Magnetic moments of ZrTiCr4 (P-3m1)

The starting structure is Materials Project mp-1215221.

Method
VASP relaxed the atoms and the lattice in PBE, with PBE PAW potentials (Ti_pv, Cr_pv, Zr_sv), a 520 eV cutoff, Gaussian smearing of 0.1 eV and 6×6×3 k-points along the computed cell's own vectors. The spins are collinear and spin–orbit coupling is left out, so no moment has an orbital part. An atom's moment is the part within a sphere round it, so the atoms' moments needn't add up to the cell's.

Computing times, on virtual CPUs of a shared Intel Xeon server
Method | k-points | Work | Runs | Total CPU time
PBE (VASP) | 6×6×3 | 1 cell of 12 atoms, relaxed | 6 | 6.2 h
A total includes any relaxation, mostly from another method's geometry, and further runs for band edges, spin states, other properties or references, whose cells and meshes can differ.

The PBE formation energy is against the pure elements, each relaxed by the same method, and has no fitted corrections. In a test on known compounds, such values lay typically 0.05 eV per atom from measured enthalpies, and over 0.18 in one case of ten. It doesn't show whether the crystal is stable against other compounds.

Structure
The crystal is trigonal, P-3m1 (No. 164), with a = 4.989 Å, c = 7.958 Å. These and the sites are of the conventional cell, and the computed one has 12 atoms.

Element | Site | Position | Spin moment in PBE (μB)
Ti | 2d | 1/3, 2/3, 0.4439 | 0.00
Cr | 1b | 0, 0, 1/2 | 0.00
Cr | 1a | 0, 0, 0 | 0.00
Cr | 6i | 0.3384, 0.1692, 0.2594 | 0.00
Zr | 2d | 1/3, 2/3, 0.0650 | 0.00

Results
Net spin moment of the 12-atom cell: PBE gives 0.00 μB
Formation energy: PBE gives −0.041 eV/atom
Volume: PBE gives 14.30 Å³ per atom

In PBE the state given has no atom with a moment of 0.1 μB or more, and no gap or one of under 0.1 eV. Its spins started with sizes of 3 μB on Cr. The crystal was first relaxed from a start with parallel spins, and two other patterns of signs were then tried at that geometry. Both ended with much the same moments as the first. An order that wasn't tried may lie lower. The relaxation kept the symmetry of the atoms and their starting spins. Any distortions of under 0.02 Å were then averaged out.